Relaxed structures: HfZrSe2Te2

A uniaxial stress strained a sheet of HfZrSe2Te2 along a shortest lattice vector. Positive strain is tensile. The atoms and the rest of the lattice relaxed, so that the only stress is the imposed one.

A sheet of HfZrSe2Te2, relaxed in PBE (VASP):
6
Lattice="3.8285 0 0 0 6.7316 0 0 0 16.7539" pbc="T T F"
Te 1.914 1.144 6.506
Se 0 4.486 6.86
Zr 0 0 8.377
Hf 1.914 3.366 8.377
Se 0 2.245 9.894
Te 1.914 5.588 10.248

A sheet of HfZrSe2Te2, -2% uniaxial strain along a shortest lattice vector, relaxed in PBE (VASP):
6
Lattice="3.7521 0 0 0 6.762 0 0 0 16.7539" pbc="T T F"
Te 1.876 1.163 6.488
Se 0 4.521 6.847
Zr 0 0 8.377
Hf 1.876 3.381 8.377
Se 0 2.241 9.907
Te 1.876 5.599 10.266

A sheet of HfZrSe2Te2, -1% uniaxial strain along a shortest lattice vector, relaxed in PBE (VASP):
6
Lattice="3.7904 0 0 0 6.7454 0 0 0 16.7539" pbc="T T F"
Te 1.895 1.153 6.498
Se 0 4.502 6.853
Zr 0 0 8.377
Hf 1.895 3.373 8.377
Se 0 2.243 9.901
Te 1.895 5.592 10.256

A sheet of HfZrSe2Te2, +1% uniaxial strain along a shortest lattice vector, relaxed in PBE (VASP):
6
Lattice="3.8669 0 0 0 6.7175 0 0 0 16.7539" pbc="T T F"
Te 1.933 1.134 6.514
Se 0 4.47 6.866
Zr 0 0 8.377
Hf 1.933 3.359 8.377
Se 0 2.247 9.888
Te 1.933 5.584 10.24

A sheet of HfZrSe2Te2, +2% uniaxial strain along a shortest lattice vector, relaxed in PBE (VASP):
6
Lattice="3.9052 0 0 0 6.7029 0 0 0 16.7539" pbc="T T F"
Te 1.953 1.124 6.523
Se 0 4.454 6.873
Zr 0 0 8.377
Hf 1.953 3.351 8.377
Se 0 2.249 9.881
Te 1.953 5.579 10.23

A sheet of HfZrSe2Te2, +2% uniaxial strain along a shortest lattice vector, other dimensions held, relaxed in PBE (VASP):
6
Lattice="3.9052 0 0 0 6.7312 0 0 0 16.7539" pbc="T T F"
Te 1.953 1.131 6.527
Se 0 4.475 6.877
Zr 0 0 8.377
Hf 1.953 3.366 8.377
Se 0 2.256 9.877
Te 1.953 5.6 10.227
